Relaxed structures: GeSi2N4

In GeSi2N4, a fraction x of the Ge atoms was replaced by Hf. Every composition used one cell of 14 atoms with 2 of these sites, and the atoms and the lattice relaxed.

GeSi2N4 (R3m), relaxed in r2SCAN+rVV10 (VASP):
{"group": "R3m", "cell": {"a": 5.578, "c": 13.743}, "sites": [["Ge", "3a", 0, 0, 0.3751], ["Ge", "3a", 0, 0, 0.9988], ["N", "3a", 0, 0, 0.1357], ["N", "3a", 0, 0, 0.6188], ["N", "9b", 0.0135, 0.5068, 0.131], ["N", "9b", 0.1794, 0.3588, 0.9506], ["Si", "3a", 0, 0, 0.7516], ["Si", "9b", 0.0008, 0.5004, 0.8751]]}

HfGeSi4N8 (R3m), relaxed in LDA (VASP):
{"group": "R3m", "cell": {"a": 5.656, "c": 14.057}, "sites": [["Ge", "3a", 0, 0, 0.9951], ["Hf", "3a", 0, 0, 0.3787], ["N", "3a", 0, 0, 0.1355], ["N", "3a", 0, 0, 0.6167], ["N", "9b", 0.0006, 0.5003, 0.1343], ["N", "9b", 0.1745, 0.3491, 0.946], ["Si", "3a", 0, 0, 0.7556], ["Si", "9b", 0.0027, 0.5013, 0.8758]]}

HfGeSi4N8 (R3m), relaxed in r2SCAN+rVV10 (VASP):
{"group": "R3m", "cell": {"a": 5.679, "c": 14.148}, "sites": [["Ge", "3a", 0, 0, 0.0047], ["Hf", "3a", 0, 0, 0.6216], ["N", "3a", 0, 0, 0.3835], ["N", "3a", 0, 0, 0.8643], ["N", "9b", 0.0171, 0.5086, 0.3876], ["N", "9b", 0.167, 0.334, 0.1991], ["Si", "3a", 0, 0, 0.2435], ["Si", "9b", 0.168, 0.336, 0.4575]]}

HfSi2N4 (R3m), relaxed in LDA (VASP):
{"group": "R3m", "cell": {"a": 5.72, "c": 14.64}, "sites": [["Hf", "3a", 0, 0, 0.6226], ["Hf", "3a", 0, 0, 0.9981], ["N", "3a", 0, 0, 0.3907], ["N", "3a", 0, 0, 0.8566], ["N", "9b", 0.026, 0.513, 0.3892], ["N", "9b", 0.1671, 0.3342, 0.2013], ["Si", "3a", 0, 0, 0.2393], ["Si", "9b", 0.1706, 0.3413, 0.4572]]}
